Crystal record: Ac4N2S3 (C2/m)

The starting structure is a calculated one from the Alexandria database (agm005642206).

Our DFT code relaxed the cell in PBEsol, with our DFT code's soft PAW datasets, plane waves to 590 eV, Gaussian smearing of 0.02 eV. A copy was also relaxed with the hybrid HSE06 (our DFT code) and r2SCAN (our DFT code).

Computing times, on virtual CPUs of a shared AMD EPYC server
Method | k-points | One run
PBEsol (our DFT code) | 6×6×6 | 3 min on 1 CPU
r2SCAN (our DFT code) | 6×6×6 | 1.8 min on 2 CPUs
TASK (VASP) | 6×6×6 | not given
r2SCANh (VASP) | 4×4×4 | not given
HSE06 (our DFT code) | 4×4×4 | 2.4 min on 4 CPUs
One run is the wall time to compute the 9-atom cell from scratch, at fixed geometry with those k-points, plus any analysis of its bands, orbitals and charges, which differs between methods. Semilocal runs correct the energies, forces and stresses of HSE06 (our DFT code) for a coarse k-mesh, and a single run's time leaves them out.

Spin-orbit coupling is left out of the properties listed below, though the crystal holds Ac. The formation energy's elemental references include the S8 molecule. The HSE06 k-mesh is coarse, which can put its gap about 0.05 eV off.

The crystal is monoclinic (C2/m). Its primitive cell in JSON:
{"lattice_angstrom": [[0.0, -4.1797, 0.0], [-7.0673, 2.0898, 0.0391], [0.0432, 2.0898, -8.2754]], "species": ["N", "N", "S", "S", "S", "Ac", "Ac", "Ac", "Ac"], "fractional": [[0.6522, 0.9487, 0.3557], [0.3478, 0.0513, 0.6443], [0.0, 0.0, 0.0], [0.8361, 0.4522, 0.2201], [0.1639, 0.5478, 0.7799], [0.7451, 0.8492, 0.641], [0.2549, 0.1508, 0.359], [0.5654, 0.2666, 0.8642], [0.4346, 0.7334, 0.1358]]}

Band gap (eV): PBEsol gives 1.23, HSE06 gives 2.27, r2SCAN gives 1.68
Formation energy (eV/atom): PBEsol gives −1.846, HSE06 gives −1.980, r2SCAN gives −2.114
Volume per atom (Å³): PBEsol gives 27.16, HSE06 gives 28.04, r2SCAN gives 28.24
Mean static permittivity: r2SCAN gives 15.8

In PBEsol the gap is indirect; the conduction edge is mainly Ac d. The machine-learned potential SevenNet-l3i5+D3(BJ) has no result, as it relaxes the parent to another structure.

At 0 K, PBEsol finds no imaginary vibration at the zone centre.